Computed properties of C9H10As2 (P21)

This crystal was modelled from C9H10N2 (P21) by replacing N by As.

How was it computed?
HSE06+D3: hybrid DFT (VASP), gave the structure
r2SCAN+D3(BJ): meta-GGA DFT (our DFT code), relaxed for itself

Computing times, on virtual CPUs of a shared AMD EPYC server
Method | k-points | One run
HSE06+D3 (VASP) | 3×2×2 | not given
r2SCAN+D3(BJ) (our DFT code) | 4×3×3 | 2 min on 1 CPU
SCAN+rVV10 (VASP) | 4×3×3 | not given
GLLB-SC (GPAW) | 4×3×3 | not given
HISS (our DFT code) | 3×2×2 | 2.4 min on 2 CPUs
One run is the wall time to compute the 42-atom cell from scratch, at fixed geometry with those k-points, plus any analysis of its bands, orbitals and charges, which differs between methods. Semilocal runs correct the energies, forces and stresses of HSE06+D3 (VASP) and HISS (our DFT code) for a coarse k-mesh, and a single run's time leaves them out.

An atom moved by 1.4 Å as the cell relaxed, so its bonds may not be those that it was built with. The cell's proportions changed by 68% as it relaxed. The formation energy's elemental references include diamond-cubic C. HSE06+D3 (VASP): In tests on layered crystals, this functional mostly had a layer's own lattice within 1%, but put the layers 2 to 3% too far apart. The HSE06+D3 k-mesh is coarse, which can put its gap about 0.05 eV off.

What does the calculation predict?
Property | HSE06+D3 | r2SCAN+D3(BJ)
Band gap (eV) | 4.05 | 3.10
Formation energy (eV/atom) | n/a | 0.128
Volume per atom (Å³) | 11.91 | 11.43
Harmonic-mean hole mass (m_e) | 4.54 | n/a

In HSE06+D3 the gap is indirect. The machine-learned potential PET-OMat-S+D3(BJ) has no result, as it relaxes the crystal to another structure.

What is known of its stability?
At 0 K, rVV10 in our DFT code finds no imaginary vibration at the zone centre. In r2SCAN+D3(BJ) it is unstable against its elements.

Where are the atoms?
data_C9H10As2
_symmetry_space_group_name_H-M 'P21'
_symmetry_Int_Tables_number 4
_cell_length_a 5.155
_cell_length_b 10.35
_cell_length_c 9.387
_cell_angle_alpha 90
_cell_angle_beta 92.41
_cell_angle_gamma 90
loop_
_atom_site_label
_atom_site_fract_x
_atom_site_fract_y
_atom_site_fract_z
H1 0.4503 0.0337 0.6437
H2 0.4572 0.2056 0.4504
H3 0.132 0.174 0.2375
H4 0.3963 0.4689 0.7319
H5 0.1916 0.352 0.8014
H6 0.5548 0.1911 0.13
H7 0.3855 0.7883 0.1179
H8 0.1066 0.6558 0.2835
H9 0.124 0.4192 0.4231
H10 0.7736 0.497 0.0491
C1 0.3254 0.033 0.5483
C2 0.3275 0.1229 0.4451
C3 0.1478 0.1036 0.3232
C4 0.0005 0.9964 0.3249
C5 0.2091 0.4557 0.7814
C6 0.7903 0.0285 0.0812
C7 0.6705 0.1418 0.0527
C8 0.2953 0.697 0.0876
C9 0.1473 0.6291 0.1753
As1 0.1079 0.8905 0.4878
As2 0.0548 0.4654 0.0904